Relaxed structures: C

Hydrostatic pressure was applied to C. The atoms and the lattice relaxed at each pressure.

C (R-3m), relaxed in vdW-DF-cx (Quantum ESPRESSO):
{"group": "R-3m", "cell": {"a": 2.464, "c": 9.765}, "sites": [["C", "6c", 0, 0, 0.3334]]}

C (R-3m), relaxed in optB88-vdW (SIESTA):
{"group": "R-3m", "cell": {"a": 2.499, "c": 9.631}, "sites": [["C", "6c", 0, 0, 0.1665]]}

C (R-3m), at 1 GPa, relaxed in r2SCAN+rVV10 (VASP):
{"group": "R-3m", "cell": {"a": 2.455, "c": 9.749}, "sites": [["C", "6c", 0, 0, 0.3334]]}

C (R-3m), at 1 GPa, relaxed in rev-vdW-DF2 (VASP):
{"group": "R-3m", "cell": {"a": 2.464, "c": 9.69}, "sites": [["C", "6c", 0, 0, 0.1665]]}

C (R-3m), at 1 GPa, relaxed in vdW-DF-cx (Quantum ESPRESSO):
{"group": "R-3m", "cell": {"a": 2.462, "c": 9.569}, "sites": [["C", "6c", 0, 0, 0.1665]]}

C (R-3m), at 1 GPa, relaxed in vdW-DF3-opt1 (Quantum ESPRESSO):
{"group": "R-3m", "cell": {"a": 2.461, "c": 9.633}, "sites": [["C", "6c", 0, 0, 0.1665]]}

C (R-3m), at 1 GPa, relaxed in optB88-vdW (SIESTA):
{"group": "R-3m", "cell": {"a": 2.497, "c": 9.477}, "sites": [["C", "6c", 0, 0, 0.3335]]}

C (R-3m), at 2 GPa, relaxed in vdW-DF-cx (Quantum ESPRESSO):
{"group": "R-3m", "cell": {"a": 2.46, "c": 9.415}, "sites": [["C", "6c", 0, 0, 0.1665]]}

C (R-3m), at 2 GPa, relaxed in optB88-vdW (SIESTA):
{"group": "R-3m", "cell": {"a": 2.494, "c": 9.359}, "sites": [["C", "6c", 0, 0, 0.1664]]}

C (R-3m), at 4 GPa, relaxed in vdW-DF-cx (Quantum ESPRESSO):
{"group": "R-3m", "cell": {"a": 2.457, "c": 9.175}, "sites": [["C", "6c", 0, 0, 0.1665]]}

C (R-3m), at 4 GPa, relaxed in optB88-vdW (SIESTA):
{"group": "R-3m", "cell": {"a": 2.49, "c": 9.169}, "sites": [["C", "6c", 0, 0, 0.1664]]}
